Relaxed structures: Nb2W3

Films of Nb2W3 with (010) faces were cut to different thicknesses. Each has the bulk's composition, and bare surfaces. Indices refer to the conventional cell of the ordered crystal (Fmmm). On the cubic axes of the simpler crystal in which Nb and W aren't told apart, (010) is of the type {110}. The in-plane lattice was held at the bulk's, and all atoms relaxed.

The (010) surface of Nb2W3 (Fmmm), 4.5 Å film, relaxed in PBEsol (Quantum ESPRESSO):
10
Lattice="11.4459 0 0 -0.4439 3.1568 0 0 0 15.2512" pbc="T T F"
Nb 8.991 1.264 6.478
Nb 2.011 1.892 6.478
W 0 0 6.632
W 4.475 0.629 6.637
W 6.527 2.528 6.637
W 6.749 0.949 8.614
W -0.222 1.578 8.62
W 4.253 2.208 8.614
Nb 2.233 0.314 8.773
Nb 8.769 2.843 8.773

The (010) surface of Nb2W3 (Fmmm), 6.8 Å film, relaxed in PBEsol (Quantum ESPRESSO):
15
Lattice="11.4459 0 0 -0.4439 3.1568 0 0 0 17.5024" pbc="T T F"
Nb 8.969 1.261 6.449
Nb 2.033 1.896 6.449
W 0 0 6.592
W 4.535 0.638 6.592
W 6.467 2.519 6.592
Nb 2.247 0.316 8.751
W 6.723 0.945 8.751
W -0.222 1.578 8.751
W 4.279 2.211 8.751
Nb 8.755 2.841 8.751
W 0 0 10.91
W 4.535 0.638 10.911
W 6.467 2.519 10.911
Nb 8.969 1.261 11.053
Nb 2.033 1.896 11.053

The (010) surface of Nb2W3 (Fmmm), 9.0 Å film, relaxed in PBEsol (Quantum ESPRESSO):
20
Lattice="11.4459 0 0 -0.4439 3.1568 0 0 0 19.7536" pbc="T T F"
Nb 8.96 1.26 6.468
Nb 2.042 1.897 6.468
W 0 0 6.619
W 4.532 0.637 6.595
W 6.47 2.519 6.595
Nb 2.257 0.317 8.736
W 6.706 0.943 8.747
W -0.222 1.578 8.739
W 4.296 2.214 8.747
Nb 8.745 2.839 8.736
W 0 0 11.015
W 4.518 0.635 11.007
Nb 8.967 1.261 11.018
Nb 2.035 1.896 11.018
W 6.484 2.522 11.007
W -0.222 1.578 13.135
W 6.692 0.941 13.159
W 4.31 2.216 13.159
Nb 2.264 0.318 13.285
Nb 8.738 2.838 13.285
